Crystal record: Sc3Au2Al2Zn2 (Cm)

Sc3Au2Al2Zn2 was built from Sc3Au2Ga4 (C2/m) by replacing Ga by Zn, then replacing 50% of the Zn by Al in an ordered pattern.

Method
r2SCAN: meta-GGA DFT (our DFT code), gave the structure
HSE06: hybrid DFT (our DFT code), at the r2SCAN geometry
PBEsol: plane-wave DFT (our DFT code), relaxed for itself
HISS+SOC: hybrid DFT (our DFT code), at the r2SCAN geometry

Computing times, on virtual CPUs of a shared AMD EPYC server
Method | k-points | One run
r2SCAN (our DFT code) | 8×8×4 | 1.7 min on 1 CPU
r2SCAN (GPAW) | 8×8×4 | not given
PBEsol (our DFT code) | 8×8×4 | 66 s on 1 CPU
r2SCAN-L (VASP) | 8×8×4 | not given
r2SCAN+SOC (our DFT code) | 8×8×4 | 2.4 min on 2 CPUs
HSE06 (our DFT code) | 8×8×4 | 80 s on 6 CPUs
HISS+SOC (our DFT code) | 8×8×4 | 5.3 min on 16 CPUs
One run is the wall time to compute the 9-atom cell from scratch, at fixed geometry with those k-points, plus any analysis of its bands, orbitals and charges, which differs between methods.

HSE06 tends to make a metal's bands too wide and its moments too large, so a GGA is often nearer to measurement. HISS+SOC tends to make a metal's bands too wide and its moments too large, so a GGA is often nearer to measurement. HISS is a doubly range-separated hybrid on PBE, with exact exchange only at middle range. The density of states is a broadened average over interpolated bands, and can be 20% or more from the value at the Fermi level itself.

Structure
The crystal is monoclinic (Cm). Its primitive cell in extended XYZ format, in Å:
9
Lattice="4.9537 -2.2062 -0.1159 4.9537 2.2062 -0.1159 -3.7018 0 7.4813" pbc="T T T"
Sc -3.585 0 7.405
Sc 2.069 0 2.44
Sc 4.047 0 4.916
Al -0.784 0 3.019
Al -0.58 0 7.185
Zn 7.005 0 4.216
Zn 6.965 0 0.224
Au 1.06 0 5.24
Au 4.923 0 1.833

Properties
Property | Method and value
Formation energy (eV/atom) | r2SCAN gives −0.651, PBEsol gives −0.619
Volume per atom (Å³) | r2SCAN gives 17.96, PBEsol gives 17.54
Density of states within 0.4 eV of E_F (states/eV per atom) | r2SCAN gives 0.54, HSE06 gives 0.38, PBEsol gives 0.62, HISS+SOC gives 0.33

It has no band gap in r2SCAN, and the states at the Fermi level are mainly Sc d. It has none in HSE06 or HISS+SOC either.

Stability
At 0 K, the machine-learned potential MACE-MPA-0 finds no imaginary vibration in a supercell of 72 atoms.